Relaxed structures: Ba2TiRuO6

The amount of H in Ba2TiRuO6 was varied, by putting it in place of one O atom (next to 1 Ru and 1 Ti) in cells of 20 and 10 atoms. In each cell the atoms and the lattice relaxed.

Ba2TiRuO6 (P4/mmm), spin-polarized, relaxed in PBEsol (VASP):
{"group": "P4/mmm", "cell": {"a": 3.955, "c": 7.975}, "sites": [["Ba", "2h", 0.5, 0.5, 0.2513], ["O", "2e", 0, 0.5, 0.5], ["O", "2f", 0, 0.5, 0], ["O", "2g", 0, 0, 0.2533], ["Ru", "1a", 0, 0, 0], ["Ti", "1b", 0, 0, 0.5]]}

Ba2TiRuO6 (P4/mmm), spin-polarized, relaxed in r2SCAN+rVV10 (VASP) (doubtful):
{"group": "P4/mmm", "cell": {"a": 3.989, "c": 8.003}, "sites": [["Ba", "2h", 0.5, 0.5, 0.2512], ["O", "2e", 0, 0.5, 0.5], ["O", "2f", 0, 0.5, 0], ["O", "2g", 0, 0, 0.2535], ["Ru", "1a", 0, 0, 0], ["Ti", "1b", 0, 0, 0.5]]}

Ba2TiRuO6 (P4/mmm), spin-polarized, relaxed in vdW-DF-cx (SIESTA):
{"group": "P4/mmm", "cell": {"a": 3.978, "c": 8.017}, "sites": [["Ba", "2h", 0.5, 0.5, 0.2511], ["O", "2e", 0, 0.5, 0.5], ["O", "2f", 0, 0.5, 0], ["O", "2g", 0, 0, 0.2539], ["Ru", "1a", 0, 0, 0], ["Ti", "1b", 0, 0, 0.5]]}

H substituting for O (next to 1 Ru and 1 Ti) in Ba2TiRuO6 (P4/mmm), 8.33% H, spin-polarized, relaxed in PBEsol (VASP):
20
Lattice="-3.9703 3.9703 0 -3.9703 -3.9703 0 3.9703 0 8.0124" pbc="T T T"
Ba -1.985 -1.985 1.924
Ba -1.985 1.985 1.924
O 0 0 1.979
O -3.97 0 2.119
Ti 0 0 3.774
Ti -3.97 0 4.01
O 0 -1.936 4.065
O -1.936 0 4.065
O 1.936 0 4.065
O 0 1.936 4.065
O -3.97 0 5.944
Ba -1.985 -1.985 6.014
Ba -1.985 1.985 6.014
H 0 0 6.294
Ru -3.97 0 7.935
O 0 -1.986 8.002
O -1.986 0 8.002
Ru 0 0 7.962
O 1.986 0 8.002
O 0 1.986 8.002

H substituting for O (next to 1 Ru and 1 Ti) in Ba2TiRuO6 (P4/mmm), 8.33% H, spin-polarized, relaxed in vdW-DF-cx (SIESTA):
20
Lattice="-3.9944 3.9944 0 -3.9944 -3.9944 0 3.9944 0 8.0531" pbc="T T T"
Ba -1.997 -1.997 1.943
Ba -1.997 1.997 1.943
O 0 0 1.997
O -3.994 0 2.134
Ti 0 0 3.797
Ti -3.994 0 4.024
O 0 -1.947 4.082
O -1.947 0 4.082
O 1.947 0 4.082
O 0 1.947 4.082
Ba -1.997 -1.997 6.046
O -3.994 0 5.967
Ba -1.997 1.997 6.046
H 0 0 6.311
O 0 -1.999 8.048
Ru -3.994 0 7.971
O -1.999 0 8.048
Ru 0 0 7.993
O 1.999 0 8.048
O 0 1.999 8.048

H substituting for O (next to 1 Ru and 1 Ti) in Ba2TiRuO6 (P4/mmm), 16.7% H, spin-polarized, relaxed in PBEsol (VASP) (doubtful):
10
Lattice="3.9734 0 0 0 3.9734 0 0 0 8.038" pbc="T T T"
O 1.987 0 0.011
O 0 1.987 0.011
Ba 1.987 1.987 1.834
O 0 0 2.095
Ti 0 0 3.856
O 1.987 0 4.158
O 0 1.987 4.158
Ba 1.987 1.987 6.069
H 0 0 6.175
Ru 0 0 7.803

H substituting for O (next to 1 Ru and 1 Ti) in Ba2TiRuO6 (P4/mmm), 16.7% H, spin-polarized, relaxed in r2SCAN+rVV10 (VASP) (doubtful):
10
Lattice="4.0064 0 0 0 4.0064 0 0 0 8.0494" pbc="T T T"
Ba 2.003 2.003 1.85
O 0 0 2.105
Ti 0 0 3.865
O 2.003 0 4.154
O 0 2.003 4.154
Ba 2.003 2.003 6.089
H 0 0 6.19
Ru 0 0 7.822
O 2.003 0 8.046
O 0 2.003 8.046

H substituting for O (next to 1 Ru and 1 Ti) in Ba2TiRuO6 (P4/mmm), 16.7% H, spin-polarized, relaxed in vdW-DF-cx (SIESTA):
10
Lattice="3.9988 0 0 0 3.9988 0 0 0 8.0722" pbc="T T T"
O 1.999 0 0.016
O 0 1.999 0.016
Ba 1.999 1.999 1.865
O 0 0 2.111
Ti 0 0 3.874
O 1.999 0 4.167
O 0 1.999 4.167
Ba 1.999 1.999 6.1
H 0 0 6.184
Ru 0 0 7.825
